Crystal record: Pu4Bi3Sb (Pm-3m)

This crystal was derived from PuBi (Fm-3m) by replacing 25% of the Bi by Sb in an ordered pattern.

Method
Our DFT code relaxed the cell in PBEsol, with our DFT code's soft PAW datasets, plane waves to 420 eV, Gaussian smearing of 0.1 eV. That geometry also served for the hybrid HSE06 (our DFT code).

Computing times, on virtual CPUs of a shared AMD EPYC server
Method | k-points | One run
PBEsol (our DFT code) | 6×6×6 | 88 s on 2 CPUs
HSE06 (our DFT code) | 5×5×5 | 2 min on 16 CPUs
One run is the wall time to compute the 8-atom cell from scratch, at fixed geometry with those k-points, plus any analysis of its bands, orbitals and charges, which differs between methods.

In compounds of U, Np and Pu the orbital moment opposes the spin and is usually the larger, so a spin moment doesn't compare with a measured moment. Several 5f metals to which DFT gives moments, such as δ-Pu and UAl2, really have no magnetic order. Spin-orbit coupling is strong in a 5f shell, and a method leaves it out unless its name or settings say otherwise. Spin-orbit coupling splits 5f bands by about 1 eV, so the gaps, masses and densities of states of a method without it are rough. Energies that count from Pu use its fcc form with parallel spins, and not the stable α phase. PBEsol: Without a Hubbard U, the 5f levels lie too near the Fermi level, and PBEsol's volumes for magnetic 5f compounds are typically 4 to 5% below the measured ones. HSE06: A partly filled 5f shell can settle in one of several states, which need not be the lowest, nor the same in every cell. HSE06 tends to make a metal's bands too wide and its moments too large, so a GGA is often nearer to measurement. The density of states is a broadened average over interpolated bands, and can be 20% or more from the value at the Fermi level itself. Bulk Pu4Bi3Sb was computed with parallel spins. At its relaxed geometry under PBEsol, the lower of two antiparallel starts ends within 15 meV per magnetic atom, so the true order is left open.

Properties
Property | Method and value
Formation energy (eV/atom) | PBEsol gives −0.514
Spin moment per atom (μB) | PBEsol gives 2.53, HSE06 gives 2.53
Volume per atom (Å³) | PBEsol gives 30.77
Density of states within 0.4 eV of E_F (states/eV per atom) | PBEsol gives 3.77, HSE06 gives 1.12

It has no band gap in PBEsol, and the states at the Fermi level are mainly Pu f. It has none in HSE06 either. In VASP, PBEsol gives a formation energy of −0.453 eV/atom. BEEF-vdW in the program VASP disagrees on the volume per atom, giving 33.81 Å³. r2SCAN in our DFT code has no result, as its electronic state failed the program's own checks.

Stability
At 0 K, PBEsol finds no imaginary vibration at the zone centre. Its PBEsol energy of mixing from PuBi and PuSb in the Fm-3m structure is +5 meV/atom.

Structure
{"space_group": "Pm-3m (No. 221)", "abc_angstrom": [6.267, 6.267, 6.267], "angles": [90, 90, 90], "sites": [["Sb", "1b", 0.5, 0.5, 0.5], ["Bi", "3d", 0, 0, 0.5], ["Pu", "1a", 0, 0, 0], ["Pu", "3c", 0, 0.5, 0.5]]}